Cubic Au4TlAs from first principles

Au4TlAs was derived from Au4AlAs (F-43m; itself made from Au2Pb by substitution) by replacing Al by Tl.

PBEsol: plane-wave DFT (Quantum ESPRESSO), gave the structure
PET-OMAD-S: machine-learned potential, relaxed for itself
LDA: plane-wave DFT (VASP), relaxed for itself

Computing times, on virtual CPUs of a shared server
Method | k-points | One run
PBEsol (Quantum ESPRESSO) | 9×9×9 | 2.9 min on 2 CPUs
LDA (VASP) | 9×9×9 | not given
TPSS (VASP) | 9×9×9 | not given
PET-OMAD-S | n/a | under 1 s on 1 CPU
One run is the wall time to compute the 6-atom cell from scratch, at fixed geometry with those k-points, plus any analysis of its bands, orbitals and charges, which differs between methods.

A machine-learned potential finds that this structure, once disturbed, distorts and gains at least 124 meV per atom.

data_Au4TlAs
_symmetry_space_group_name_H-M 'F-43m'
_symmetry_Int_Tables_number 216
_cell_length_a 7.783
_cell_length_b 7.783
_cell_length_c 7.783
_cell_angle_alpha 90
_cell_angle_beta 90
_cell_angle_gamma 90
loop_
_atom_site_label
_atom_site_fract_x
_atom_site_fract_y
_atom_site_fract_z
Tl1 0 0 0
As1 0.25 0.25 0.25
Au1 0.1248 0.1248 0.6248

Method | Formation energy (eV/atom) | Volume per atom (Å³)
PBEsol | 0.170 | 19.65
PET-OMAD-S | 0.165 | 19.66
LDA | n/a | 19.23

It has no band gap in PBEsol.

At 0 K, PET-OMAD-S finds it unstable, with imaginary vibration at the zone centre (down to 38i cm⁻¹). In PBEsol it is unstable against its elements.